Relaxed structures: MoReS4

In a sheet of MoReS4, every Mo atom was replaced by Ti, Nb or W. Each began in the structure of MoReS4, and the atoms and the in-plane lattice relaxed within its symmetry.

A sheet of NbReS4, relaxed in PBE (VASP):
6
Lattice="5.5614 0 0 0 3.2094 0 0 0 16.3242" pbc="T T F"
S 3.668 0 6.612
S 0.973 1.605 6.564
Nb 0.003 0 8.162
Re 2.764 1.605 8.162
S 3.668 0 9.712
S 0.973 1.605 9.76
